Computed properties of Ta2MoVC4 (R-3m)

The starting structure is that of TaC (Fm-3m), with 1/4 of the Ta replaced by Mo and 1/4 of the Ta replaced by V in one ordered arrangement.

Structure relaxed by PBEsol in the program VASP. Relaxed separately: the machine-learned potential PET-OMAD-S.

Computing times, on virtual CPUs of a shared server
Method | k-points | One run
PBEsol (VASP) | 14×14×14 | 3.6 min on 2 CPUs
r2SCAN (VASP) | 14×14×14 | 3 min on 8 CPUs
PET-OMAD-S | n/a | under 1 s on 1 CPU
One run is the wall time to compute the 8-atom cell from scratch, at fixed geometry with those k-points, plus any analysis of its bands, orbitals and charges, which differs between methods.

A machine-learned potential finds that this structure, once disturbed, distorts and gains at least 11 meV per atom. The density of states is a broadened average over interpolated bands, and can be 20% or more from the value at the Fermi level itself. The formation energy's elemental references include diamond-cubic C. The k-mesh alone can make changes of about 3% in the density of states, so its trend here is hardly resolved.

The crystal is trigonal (R-3m). Its primitive cell in extended XYZ format, in Å:
8
Lattice="-1.5423 2.6714 0 -1.5423 -2.6714 0 1.5423 -0.8905 9.9522" pbc="T T T"
C -1.542 0.89 1.268
C 0 0 3.819
C -1.542 -0.89 6.133
C 0 -1.781 8.685
V 0 -1.781 4.976
Mo 0 0 0
Ta -1.542 -0.89 2.562
Ta 0 0 7.391

Property | Method and value
Formation energy (eV/atom) | PBEsol gives −0.431, PET-OMAD-S gives −0.436
Volume per atom (Å³) | PBEsol gives 10.25, PET-OMAD-S gives 10.22
Bulk modulus (GPa) | PET-OMAD-S gives 307
Density of states at E_F (states/eV per atom) | PBEsol gives 0.37

It has no band gap in PBEsol, and the states at the Fermi level are mainly V d, Mo d and Ta d.

At 0 K, PET-OMAD-S finds it unstable, with imaginary vibration in a supercell of 32 atoms (down to 203i cm⁻¹).